Relaxed structures: In3Al2P4As

Films of In3Al2P4As with (010) faces were cut to different thicknesses. Each has the bulk's composition, and bare surfaces. Indices refer to the conventional cell of the ordered crystal (Imm2). On the tetragonal axes of the simpler crystal in which P and As aren't told apart, (010) is of the type {100}. The in-plane lattice was held at the bulk's, and all atoms relaxed.

In3Al2P4As (Imm2), relaxed in PBEsol:
{"group": "Imm2", "cell": {"a": 4.06, "b": 4.07, "c": 28.743}, "sites": [["Al", "2b", 0, 0.5, 0.6042], ["Al", "2b", 0, 0.5, 0.7985], ["As", "2a", 0, 0, 0.5565], ["In", "2b", 0, 0.5, 0.0001], ["In", "2b", 0, 0.5, 0.2015], ["In", "2b", 0, 0.5, 0.3955], ["P", "2a", 0, 0, 0.1487], ["P", "2a", 0, 0, 0.3427], ["P", "2a", 0, 0, 0.7544], ["P", "2a", 0, 0, 0.9479]]}

The (010) surface of In3Al2P4As (Imm2), 4.1 Å film, relaxed in PBEsol:
20
Lattice="28.7427 0 0 0 4.0601 0 0 0 15.0352" pbc="T T F"
As 12.874 0 5.663
P 7.457 0 6.159
P 1.365 0 6.475
P 24.952 0 6.533
P 19.141 0 6.64
In 13.969 2.03 6.82
In 8.512 2.03 7.141
In 2.567 2.03 7.282
Al 5.63 0 7.546
Al 11.318 0 7.492
Al 20.002 2.03 7.489
Al 25.69 2.03 7.543
In 16.938 0 7.753
In 22.883 0 7.894
In 28.34 0 8.215
P 4.769 2.03 8.395
P 10.581 2.03 8.502
P 15.737 2.03 8.56
P 21.828 2.03 8.876
As 27.245 2.03 9.372

The (010) surface of In3Al2P4As (Imm2), 6.1 Å film, relaxed in PBEsol:
30
Lattice="28.7427 0 0 0 4.0601 0 0 0 17.0705" pbc="T T F"
P 1.443 0 6.223
As 12.713 0 6.256
P 18.906 0 6.281
P 24.472 0 6.278
P 7.029 0 6.369
In 2.771 2.03 6.82
In 8.378 2.03 6.879
In 14.16 2.03 6.86
Al 19.964 2.03 6.89
Al 25.544 2.03 6.87
In 0.272 0 8.535
Al 5.987 0 8.535
Al 11.665 0 8.535
In 17.629 0 8.535
In 23.209 0 8.535
P 4.66 2.03 8.535
P 10.33 2.03 8.535
P 16.075 2.03 8.535
P 21.654 2.03 8.535
As 27.339 2.03 8.535
In 8.378 2.03 10.191
In 14.16 2.03 10.21
Al 19.964 2.03 10.18
Al 25.544 2.03 10.201
In 2.771 2.03 10.251
P 7.029 0 10.702
P 1.443 0 10.847
As 12.713 0 10.815
P 18.906 0 10.79
P 24.472 0 10.793

The (010) surface of In3Al2P4As (Imm2), 8.1 Å film, relaxed in PBEsol:
40
Lattice="28.7427 0 0 0 4.0601 0 0 0 19.1057" pbc="T T F"
P 1.441 0 6.193
As 12.726 0 6.171
P 6.995 0 6.32
P 18.973 0 6.292
P 24.47 0 6.328
In 2.705 2.03 6.932
In 8.282 2.03 6.972
In 14.072 2.03 6.986
Al 19.95 2.03 7.035
Al 25.488 2.03 7.018
Al 11.552 0 8.331
In 0.152 0 8.386
Al 5.888 0 8.399
In 17.513 0 8.385
In 23.117 0 8.489
P 10.264 2.03 8.505
P 4.603 2.03 8.571
P 16.001 2.03 8.578
P 21.595 2.03 8.696
As 27.269 2.03 8.667
P 7.224 0 10.41
As 12.898 0 10.439
P 1.629 0 10.528
P 18.975 0 10.535
P 24.635 0 10.6
In 8.745 2.03 10.617
In 3.142 2.03 10.721
In 14.523 2.03 10.72
Al 20.259 2.03 10.706
Al 25.923 2.03 10.774
Al 5.578 0 12.07
Al 11.117 0 12.087
In 22.654 0 12.133
In 28.443 0 12.12
In 17.076 0 12.174
P 4.602 2.03 12.813
P 10.098 2.03 12.778
P 21.367 2.03 12.786
P 15.813 2.03 12.913
As 27.097 2.03 12.934
